Computed properties of In3Al4SbAs6 (Cm)

This crystal was modelled from In3Ga4PAs6 (Cm; itself made from GaAs by substitution) by replacing P by Sb, then replacing Ga by Al.

The geometry is from r2SCAN (our DFT code, 500 eV cutoff) under symmetry constraints. Single-point runs followed with G0W0@r2SCAN (VASP).

Computing times, on virtual CPUs of a shared AMD EPYC server
Method | k-points | One run
r2SCAN (our DFT code) | 6×6×3 | 3.4 min on 1 CPU
r2SCAN (our DFT code, second run) | 6×6×3 | 62 s on 2 CPUs
HSE06 (our DFT code) | 4×4×2 | 2.1 min on 2 CPUs
HSEsol (our DFT code) | 4×4×2 | 1.7 min on 2 CPUs
G0W0@r2SCAN (VASP) | 3×3×2 | not given
evGW@r2SCAN (VASP) | 3×3×1 | not given
One run is the wall time to compute the 14-atom cell from scratch, at fixed geometry with those k-points, plus any analysis of its bands, orbitals and charges, which differs between methods. Semilocal runs correct the energies, forces and stresses of HSE06 (our DFT code) and HSEsol (our DFT code) for a coarse k-mesh, and a single run's time leaves them out.

The G0W0@r2SCAN gap is rough, as its basis and k-mesh aren't fully converged. Spin-orbit coupling is left out of the properties listed below, though the crystal holds Sb.

data_In3Al4SbAs6
_symmetry_space_group_name_H-M 'Cm'
_symmetry_Int_Tables_number 8
_cell_length_a 18.277
_cell_length_b 4.183
_cell_length_c 10.22
_cell_angle_alpha 90
_cell_angle_beta 111.84
_cell_angle_gamma 90
loop_
_atom_site_label
_atom_site_fract_x
_atom_site_fract_y
_atom_site_fract_z
Sb1 0.8498 0 0.3078
Al1 0.0038 0 0.9925
Al2 0.7002 0 0.1384
Al3 0.1439 0 0.4316
Al4 0.5727 0 0.7128
As1 0.7044 0 0.9014
As2 0.4367 0 0.0177
As3 0.1371 0 0.1822
As4 0.5818 0 0.4755
As5 0.2789 0 0.6081
As6 0.0093 0 0.7538
In1 0.4395 0 0.2767
In2 0.8592 0 0.5846
In3 0.2826 0 0.867

At 0 K, r2SCAN finds no imaginary vibration at the zone centre.

Property | Method and value
Band gap (eV) | r2SCAN gives 0.82, G0W0@r2SCAN gives 1.34
Formation energy (eV/atom) | r2SCAN gives −0.466
Volume per atom (Å³) | r2SCAN gives 25.90

In r2SCAN the gap is nearly direct; the valence edge is mainly Sb p and As p; the conduction edge is mainly As s and Al s. evGW@r2SCAN tends to overestimate gaps. The self-consistent evGW@r2SCAN in the program VASP gives a band gap of 1.39 eV. N12 in the program VASP disagrees on the formation energy, giving −0.199 eV/atom. LDA in the program VASP disagrees on the band gap, giving 0.20 eV.